Cu2SbNS8 (C2)

Cu2SbNS8 was derived from CuPS4 (P-1) by replacing 50% of the P by Sb in an ordered pattern, then replacing P by N.

How was it computed?
Structure relaxed by r2SCAN+D3(BJ) in our DFT code. Relaxed separately: the hybrid HSE06+D3(BJ) (our DFT code).

Computing times, on virtual CPUs of a shared Intel Xeon server
Method | k-points | One run
r2SCAN+D3(BJ) (our DFT code) | 5×4×4 | 3.4 min on 1 CPU
DD-r2SCANH (VASP) | 3×2×2 | not given
HSE06+D3(BJ) (our DFT code) | 3×2×2 | 92 s on 1 CPU
PBEsol+DMFT (w2dynamics) | 6×6×6 | not given
One run is the wall time to compute the 12-atom cell from scratch, at fixed geometry with those k-points, plus any analysis of its bands, orbitals and charges, which differs between methods. One run of DD-r2SCANH (VASP) leaves out the run for its permittivity. Semilocal runs correct the energies, forces and stresses of HSE06+D3(BJ) (our DFT code) for a coarse k-mesh, and a single run's time leaves them out. DMFT's k-points and times are for primitive cells, which can have fewer atoms, and one run covers its bands and all the iterations of its loop.

Spin-orbit coupling is left out of the properties listed below, though the crystal holds Sb. The formation energy's elemental references include the S8 molecule. HSE06+D3(BJ) (our DFT code): In tests on layered crystals, this functional made a layer's own lattice about 1% too small, and put the layers about 3% too close. The HSE06+D3(BJ) k-mesh is coarse, which can put its gap about 0.05 eV off.

Where are the atoms?
The crystal is monoclinic (C2). Its primitive cell in POSCAR format:
Cu2SbNS8
1.0
5.3988 -0.0148 0.2659
1.6863 7.3076 0.737
1.3496 1.5468 7.2508
Sb N S Cu
1 1 8 2
Direct
0.25 0.7513 0.7487
0.75 0.2531 0.2469
0.0269 0.2709 0.0612
0.9165 0.7326 0.0124
0.1855 0.7322 0.4572
0.8278 0.2579 0.4641
0.3145 0.0428 0.7678
0.6722 0.0359 0.2421
0.5835 0.4876 0.7674
0.4731 0.4388 0.2291
0.9917 0.0104 0.0135
0.5083 0.4865 0.4896

What does the calculation predict?
Property | Method and value
Band gap (eV) | r2SCAN+D3(BJ) gives 0.77, HSE06+D3(BJ) gives 1.47
Formation energy (eV/atom) | r2SCAN+D3(BJ) gives 0.181, HSE06+D3(BJ) gives 0.221
Volume per atom (Å³) | r2SCAN+D3(BJ) gives 23.18, HSE06+D3(BJ) gives 22.32
Bulk modulus (GPa) | HSE06+D3(BJ) gives 21

In r2SCAN+D3(BJ) the gap is indirect; the valence edge is mainly S p; the conduction edge is mainly S p and Cu d. Local-orbital LDA in the program SIESTA has no result, as its relaxation didn't settle in 14 steps. Dynamical mean-field theory (PBEsol+DMFT in w2dynamics; U = 9.4 eV and J = 0.98 eV on Cu d; a static U of 6 eV on N p and 3 eV on S p and 2 eV on Sb p) describes the paramagnet at 600 K. Such results depend on U and J, and a gap is typically 0.6 eV off. The paramagnet is an insulator, whose states are 3% Cu d just below the gap and 15% just above. It has a gap of about 0.9 eV and no large unscreened d moment.

What is known of its stability?
At 0 K, r2SCAN+D3(BJ) finds no imaginary vibration at the zone centre. In r2SCAN+D3(BJ) it is unstable against its elements.